Relaxed structures: SrNi2F6

In SrNi2F6, a fraction x of the Sr atoms was replaced by Ca. Every composition used one cell of 18 atoms with 2 of these sites, and the atoms and the lattice relaxed.

SrNi2F6 (C2/m), spin-polarized, relaxed in r2SCAN (VASP):
{"group": "C2/m", "cell": {"a": 5.237, "b": 9.06, "c": 5.242, "beta": 90.02}, "sites": [["F", "4i", 0.1359, 0.5, 0.7113], ["F", "8j", 0.1824, 0.1821, 0.7113], ["Ni", "4h", 0, 0.3333, 0.5], ["Sr", "2a", 0, 0, 0]]}

SrNi2F6 (C2/m), spin-polarized, relaxed in PBEsol (GPAW):
{"group": "C2/m", "cell": {"a": 5.221, "b": 9.051, "c": 5.216, "beta": 90.01}, "sites": [["F", "4i", 0.1361, 0.5, 0.2878], ["F", "8j", 0.1813, 0.1816, 0.2883], ["Ni", "4h", 0, 0.3334, 0.5], ["Sr", "2a", 0, 0, 0]]}

SrNi2F6 (C2/m), spin-polarized, relaxed in TM (VASP):
{"group": "C2/m", "cell": {"a": 5.228, "b": 9.057, "c": 5.251, "beta": 90.08}, "sites": [["F", "4i", 0.1358, 0.5, 0.2866], ["F", "8j", 0.1818, 0.1821, 0.2867], ["Ni", "4h", 0, 0.3335, 0.5], ["Sr", "2a", 0, 0, 0]]}

SrCaNi4F12 (C2/m), spin-polarized, relaxed in PBEsol (GPAW):
{"group": "C2/m", "cell": {"a": 11.354, "b": 9.011, "c": 5.196, "beta": 117.2}, "sites": [["Ca", "2a", 0, 0, 0], ["F", "4i", 0.1391, 0, 0.7896], ["F", "4i", 0.1432, 0.5, 0.2758], ["F", "8j", 0.141, 0.1753, 0.316], ["F", "8j", 0.1415, 0.3171, 0.8252], ["Ni", "8j", 0.2481, 0.1666, 0.7482], ["Sr", "2d", 0, 0.5, 0.5]]}

SrCaNi4F12 (C2/m), spin-polarized, relaxed in TM (VASP):
{"group": "C2/m", "cell": {"a": 11.402, "b": 9.019, "c": 5.208, "beta": 117.14}, "sites": [["Ca", "2a", 0, 0, 0], ["F", "4i", 0.1385, 0, 0.7889], ["F", "4i", 0.1422, 0.5, 0.2739], ["F", "8j", 0.1402, 0.3163, 0.8254], ["F", "8j", 0.1403, 0.1755, 0.3153], ["Ni", "8j", 0.2479, 0.1667, 0.748], ["Sr", "2d", 0, 0.5, 0.5]]}

CaNi2F6 (C2/m), spin-polarized, relaxed in r2SCAN (VASP):
{"group": "C2/m", "cell": {"a": 5.176, "b": 8.969, "c": 4.909, "beta": 90.02}, "sites": [["Ca", "2a", 0, 0, 0], ["F", "4i", 0.1466, 0.5, 0.2772], ["F", "8j", 0.1766, 0.1767, 0.2771], ["Ni", "4h", 0, 0.3333, 0.5]]}

CaNi2F6 (C2/m), spin-polarized, relaxed in PBEsol (GPAW):
{"group": "C2/m", "cell": {"a": 5.163, "b": 8.946, "c": 4.893, "beta": 90.01}, "sites": [["Ca", "2a", 0, 0, 0], ["F", "4i", 0.1468, 0.5, 0.2764], ["F", "8j", 0.1763, 0.1764, 0.2767], ["Ni", "4h", 0, 0.3334, 0.5]]}
